Relaxed structures: TaAgCu

A uniaxial stress strained TaAgCu along [100]. Positive strain is tensile. The atoms and the rest of the lattice relaxed, so that the only stress is the imposed one.

TaAgCu (P4/nmm), relaxed in r2SCAN (VASP):
{"group": "P4/nmm", "origin": 2, "cell": {"a": 2.785, "c": 12.176}, "sites": [["Ag", "2c", 0.25, 0.25, 0.5904], ["Cu", "2c", 0.25, 0.25, 0.254], ["Ta", "2c", 0.25, 0.25, 0.906]]}

TaAgCu (P4/nmm), relaxed in PBEsol (VASP):
{"group": "P4/nmm", "origin": 2, "cell": {"a": 2.77, "c": 11.986}, "sites": [["Ag", "2c", 0.25, 0.25, 0.5894], ["Cu", "2c", 0.25, 0.25, 0.2552], ["Ta", "2c", 0.25, 0.25, 0.9052]]}

TaAgCu (P4/nmm), relaxed in optB88-vdW (SIESTA):
{"group": "P4/nmm", "origin": 2, "cell": {"a": 2.803, "c": 12.287}, "sites": [["Ag", "2c", 0.25, 0.25, 0.5912], ["Cu", "2c", 0.25, 0.25, 0.2515], ["Ta", "2c", 0.25, 0.25, 0.907]]}

TaAgCu (P4/nmm), -0.5% uniaxial strain along [100], relaxed in r2SCAN (VASP):
{"group": "Pmmn", "origin": 2, "cell": {"a": 2.771, "b": 2.787, "c": 12.209}, "sites": [["Ag", "2b", 0.25, 0.75, 0.4096], ["Cu", "2b", 0.25, 0.75, 0.7462], ["Ta", "2b", 0.25, 0.75, 0.0938]]}

TaAgCu (P4/nmm), -0.5% uniaxial strain along [100], relaxed in PBEsol (VASP):
{"group": "Pmmn", "origin": 2, "cell": {"a": 2.757, "b": 2.77, "c": 12.032}, "sites": [["Ag", "2b", 0.25, 0.75, 0.4107], ["Cu", "2b", 0.25, 0.75, 0.7449], ["Ta", "2b", 0.25, 0.75, 0.0946]]}

TaAgCu (P4/nmm), -0.5% uniaxial strain along [100], relaxed in optB88-vdW (SIESTA):
{"group": "Pmmn", "origin": 2, "cell": {"a": 2.789, "b": 2.804, "c": 12.323}, "sites": [["Ag", "2b", 0.25, 0.75, 0.4088], ["Cu", "2b", 0.25, 0.75, 0.7486], ["Ta", "2b", 0.25, 0.75, 0.0928]]}

TaAgCu (P4/nmm), -1% uniaxial strain along [100], relaxed in r2SCAN (VASP):
{"group": "Pmmn", "origin": 2, "cell": {"a": 2.757, "b": 2.789, "c": 12.238}, "sites": [["Ag", "2b", 0.25, 0.75, 0.4095], ["Cu", "2b", 0.25, 0.75, 0.7463], ["Ta", "2b", 0.25, 0.75, 0.0937]]}

TaAgCu (P4/nmm), -1% uniaxial strain along [100], relaxed in PBEsol (VASP):
{"group": "Pmmn", "origin": 2, "cell": {"a": 2.743, "b": 2.771, "c": 12.073}, "sites": [["Ag", "2b", 0.25, 0.75, 0.4107], ["Cu", "2b", 0.25, 0.75, 0.745], ["Ta", "2b", 0.25, 0.75, 0.0943]]}

TaAgCu (P4/nmm), -1% uniaxial strain along [100], relaxed in optB88-vdW (SIESTA):
{"group": "Pmmn", "origin": 2, "cell": {"a": 2.775, "b": 2.806, "c": 12.357}, "sites": [["Ag", "2b", 0.25, 0.75, 0.4088], ["Cu", "2b", 0.25, 0.75, 0.7486], ["Ta", "2b", 0.25, 0.75, 0.0926]]}

TaAgCu (P4/nmm), -1.5% uniaxial strain along [100], relaxed in r2SCAN (VASP):
{"group": "Pmmn", "origin": 2, "cell": {"a": 2.743, "b": 2.793, "c": 12.263}, "sites": [["Ag", "2b", 0.25, 0.75, 0.4095], ["Cu", "2b", 0.25, 0.75, 0.7463], ["Ta", "2b", 0.25, 0.75, 0.0935]]}

TaAgCu (P4/nmm), -1.5% uniaxial strain along [100], relaxed in PBEsol (VASP):
{"group": "Pmmn", "origin": 2, "cell": {"a": 2.729, "b": 2.772, "c": 12.107}, "sites": [["Ag", "2b", 0.25, 0.75, 0.4107], ["Cu", "2b", 0.25, 0.75, 0.7451], ["Ta", "2b", 0.25, 0.75, 0.0941]]}

TaAgCu (P4/nmm), -1.5% uniaxial strain along [100], relaxed in optB88-vdW (SIESTA):
{"group": "Pmmn", "origin": 2, "cell": {"a": 2.761, "b": 2.81, "c": 12.386}, "sites": [["Ag", "2b", 0.25, 0.75, 0.4088], ["Cu", "2b", 0.25, 0.75, 0.7487], ["Ta", "2b", 0.25, 0.75, 0.0925]]}

TaAgCu (P4/nmm), -1.5% uniaxial strain along [100], other dimensions held, relaxed in r2SCAN (VASP):
{"group": "Pmmn", "origin": 2, "cell": {"a": 2.743, "b": 2.785, "c": 12.178}, "sites": [["Ag", "2b", 0.25, 0.75, 0.4099], ["Cu", "2b", 0.25, 0.75, 0.7456], ["Ta", "2b", 0.25, 0.75, 0.094]]}

TaAgCu (P4/nmm), -1.5% uniaxial strain along [100], other dimensions held, relaxed in PBEsol (VASP):
{"group": "Pmmn", "origin": 2, "cell": {"a": 2.729, "b": 2.771, "c": 11.986}, "sites": [["Ag", "2b", 0.25, 0.75, 0.4109], ["Cu", "2b", 0.25, 0.75, 0.7444], ["Ta", "2b", 0.25, 0.75, 0.0948]]}

TaAgCu (P4/nmm), -1.5% uniaxial strain along [100], other dimensions held, relaxed in optB88-vdW (SIESTA):
{"group": "Pmmn", "origin": 2, "cell": {"a": 2.761, "b": 2.803, "c": 12.285}, "sites": [["Ag", "2b", 0.25, 0.75, 0.4091], ["Cu", "2b", 0.25, 0.75, 0.748], ["Ta", "2b", 0.25, 0.75, 0.093]]}
